Relaxed structures: CdZnTe2

In CdZnTe2, every Te atom was replaced by S or Se. Each began in the structure of CdZnTe2, and the atoms and the lattice relaxed within its symmetry.

CdZnTe2 (P3m1), relaxed in PBE+D3 (CP2K):
{"group": "P3m1", "cell": {"a": 4.457, "c": 7.411}, "sites": [["Cd", "1b", "1/3", "2/3", 0.508], ["Te", "1a", 0, 0, 0.3606], ["Te", "1b", "1/3", "2/3", 0.889], ["Zn", "1a", 0, 0, 0.003]]}

CdZnS2 (P3m1), relaxed in r2SCAN (GPAW):
{"group": "P3m1", "cell": {"a": 3.957, "c": 6.571}, "sites": [["Cd", "1b", "1/3", "2/3", 0.5093], ["S", "1a", 0, 0, 0.3551], ["S", "1b", "1/3", "2/3", 0.8942], ["Zn", "1a", 0, 0, 0.002]]}

CdZnS2 (P3m1), relaxed in PBE+D3 (CP2K):
{"group": "P3m1", "cell": {"a": 3.964, "c": 6.59}, "sites": [["Cd", "1b", "1/3", "2/3", 0.5088], ["S", "1a", 0, 0, 0.3555], ["S", "1b", "1/3", "2/3", 0.8932], ["Zn", "1a", 0, 0, 0.0031]]}

CdZnSe2 (P3m1), relaxed in PBE+D3 (CP2K):
{"group": "P3m1", "cell": {"a": 4.153, "c": 6.912}, "sites": [["Cd", "1b", "1/3", "2/3", 0.5087], ["Se", "1a", 0, 0, 0.3574], ["Se", "1b", "1/3", "2/3", 0.8915], ["Zn", "1a", 0, 0, 0.003]]}
